Relaxed structures: HfNbCoSi2

Films of HfNbCoSi2 with (010) faces were cut to different thicknesses. Each has the bulk's composition, and bare surfaces. Indices refer to the conventional cell of the ordered crystal (C2/m). The in-plane lattice was held at the bulk's, and all atoms relaxed.

The (010) surface of HfNbCoSi2 (C2/m), 3.8 Å film, relaxed in r2SCAN:
20
Lattice="9.4998 0.0059 0 -4.3244 8.1082 0 0 0 14.903" pbc="T T F"
Si 1.158 0.623 6.229
Si 7.815 2.855 6.235
Si -2.64 5.259 6.235
Si 4.017 7.491 6.229
Co 0.623 2.862 6.635
Co 4.553 5.252 6.635
Hf 3.253 2.655 6.693
Hf 1.923 5.46 6.693
Nb 6.149 0.662 6.996
Nb -0.974 7.452 6.996
Nb 5.938 3.401 7.907
Nb -0.763 4.713 7.907
Hf -0.665 1.402 8.21
Hf 5.84 6.712 8.21
Co 1.965 1.195 8.268
Co 3.21 6.919 8.268
Si 4.272 1.208 8.668
Si 1.429 3.434 8.674
Si 3.746 4.68 8.674
Si 0.903 6.906 8.668

The (010) surface of HfNbCoSi2 (C2/m), 3.8 Å film, relaxed in PBEsol:
20
Lattice="9.4646 -0.0019 0 -4.3151 8.0671 0 0 0 14.903" pbc="T T F"
Si 1.157 0.597 6.247
Si 7.781 2.776 6.221
Si -2.632 5.29 6.221
Si 3.992 7.469 6.247
Co 0.615 2.832 6.62
Co 4.534 5.233 6.62
Hf 3.245 2.635 6.668
Hf 1.904 5.43 6.668
Nb 6.117 0.643 7.039
Nb -0.968 7.423 7.039
Nb 5.922 3.388 7.864
Nb -0.772 4.677 7.864
Hf -0.67 1.398 8.235
Hf 5.82 6.668 8.235
Co 1.96 1.201 8.283
Co 3.19 6.865 8.283
Si 4.258 1.255 8.682
Si 1.417 3.436 8.656
Si 3.732 4.629 8.656
Si 0.891 6.81 8.682

The (010) surface of HfNbCoSi2 (C2/m), 5.7 Å film, relaxed in r2SCAN:
30
Lattice="9.4998 0.0059 0 -4.3244 8.1082 0 0 0 16.806" pbc="T T F"
Si 1.117 0.677 6.303
Si 4.059 7.437 6.303
Hf 3.289 2.62 6.472
Si 7.858 2.978 6.452
Si -2.682 5.137 6.452
Hf 1.886 5.494 6.472
Co 0.642 2.887 6.558
Co 4.533 5.228 6.558
Nb 6.173 0.68 6.802
Nb -0.998 7.434 6.802
Si 4.283 1.142 8.403
Co 1.95 1.258 8.403
Hf 8.751 1.395 8.403
Nb 5.993 3.246 8.403
Si 1.463 3.531 8.403
Si 3.712 4.584 8.403
Nb -0.818 4.868 8.403
Hf -3.576 6.719 8.403
Co 3.225 6.857 8.403
Si 0.892 6.972 8.403
Nb 6.173 0.68 10.004
Nb -0.998 7.434 10.004
Co 0.642 2.887 10.248
Co 4.533 5.228 10.248
Hf 3.289 2.62 10.334
Hf 1.886 5.494 10.334
Si 7.858 2.978 10.354
Si -2.682 5.137 10.354
Si 1.117 0.677 10.503
Si 4.059 7.437 10.503

The (010) surface of HfNbCoSi2 (C2/m), 5.7 Å film, relaxed in PBEsol:
30
Lattice="9.4646 -0.0019 0 -4.3151 8.0671 0 0 0 16.806" pbc="T T F"
Si 1.117 0.668 6.308
Si 4.033 7.398 6.308
Hf 3.294 2.615 6.479
Co 0.631 2.88 6.55
Si 7.809 2.934 6.458
Si -2.659 5.131 6.458
Co 4.518 5.185 6.55
Hf 1.856 5.451 6.479
Nb 6.156 0.68 6.821
Nb -1.007 7.385 6.821
Si 4.268 1.143 8.403
Co 1.95 1.231 8.403
Hf -0.738 1.384 8.403
Nb 5.968 3.238 8.403
Si 1.459 3.499 8.403
Si 3.691 4.566 8.403
Nb -0.818 4.827 8.403
Hf 5.887 6.682 8.403
Co 3.2 6.834 8.403
Si 0.882 6.922 8.403
Nb 6.156 0.68 9.985
Nb -1.007 7.385 9.985
Hf 3.294 2.615 10.327
Co 0.631 2.88 10.256
Si 7.809 2.934 10.348
Si -2.659 5.131 10.348
Co 4.518 5.185 10.256
Hf 1.856 5.451 10.327
Si 1.117 0.668 10.498
Si 4.033 7.398 10.498

The (010) surface of HfNbCoSi2 (C2/m), 7.6 Å film, relaxed in r2SCAN:
40
Lattice="9.4998 0.0059 0 -4.3244 8.1082 0 0 0 18.7091" pbc="T T F"
Si 1.186 0.701 6.262
Si 3.989 7.413 6.262
Si 7.831 2.989 6.382
Si -2.655 5.126 6.382
Hf 3.317 2.659 6.53
Co 0.634 2.907 6.549
Co 4.541 5.207 6.549
Hf 1.859 5.455 6.53
Nb 6.153 0.672 6.867
Nb -0.978 7.442 6.867
Hf 8.755 1.39 8.256
Hf -3.579 6.724 8.256
Co 2 1.225 8.4
Nb 5.959 3.309 8.377
Si 1.496 3.494 8.429
Si 3.679 4.621 8.429
Nb -0.783 4.805 8.377
Co 3.175 6.889 8.4
Si 4.284 1.129 8.512
Si 0.892 6.985 8.512
Si 7.804 2.934 10.197
Si -2.628 5.18 10.197
Si 1.092 0.563 10.28
Nb 6.129 0.754 10.332
Co 0.587 2.832 10.309
Co 4.588 5.282 10.309
Nb -0.954 7.36 10.332
Si 4.084 7.551 10.28
Hf 3.333 2.673 10.453
Hf 1.843 5.441 10.453
Nb 5.934 3.391 11.842
Nb -0.759 4.723 11.842
Co 1.953 1.15 12.16
Hf -0.729 1.398 12.179
Hf 5.904 6.716 12.179
Co 3.222 6.964 12.16
Si 4.257 1.074 12.327
Si 0.919 7.04 12.327
Si 1.402 3.356 12.447
Si 3.774 4.758 12.447

The (010) surface of HfNbCoSi2 (C2/m), 7.6 Å film, relaxed in PBEsol:
40
Lattice="9.4646 -0.0019 0 -4.3151 8.0671 0 0 0 18.7091" pbc="T T F"
Si 1.176 0.695 6.267
Si 3.974 7.37 6.267
Si 7.773 2.941 6.396
Si -2.624 5.124 6.396
Hf 3.32 2.646 6.542
Co 0.614 2.903 6.548
Co 4.535 5.162 6.548
Hf 1.83 5.419 6.542
Nb 6.132 0.661 6.888
Nb -0.982 7.404 6.888
Hf 8.724 1.371 8.263
Hf -3.574 6.694 8.263
Co 2.004 1.205 8.394
Nb 5.931 3.297 8.376
Si 1.489 3.466 8.433
Si 3.66 4.6 8.433
Nb -0.781 4.768 8.376
Co 3.146 6.86 8.394
Si 4.277 1.134 8.523
Si 0.872 6.932 8.523
Si 7.762 2.897 10.186
Si -2.612 5.168 10.186
Si 1.086 0.567 10.276
Nb 6.109 0.734 10.333
Co 0.571 2.828 10.315
Co 4.579 5.237 10.315
Nb -0.959 7.331 10.333
Si 4.064 7.498 10.276
Hf 3.316 2.66 10.446
Hf 1.834 5.405 10.446
Nb 5.908 3.369 11.821
Nb -0.758 4.696 11.821
Co 1.96 1.129 12.161
Hf 8.72 1.385 12.167
Hf -3.57 6.681 12.167
Co 3.189 6.936 12.161
Si 4.266 1.089 12.313
Si 0.883 6.976 12.313
Si 1.399 3.337 12.442
Si 3.75 4.728 12.442
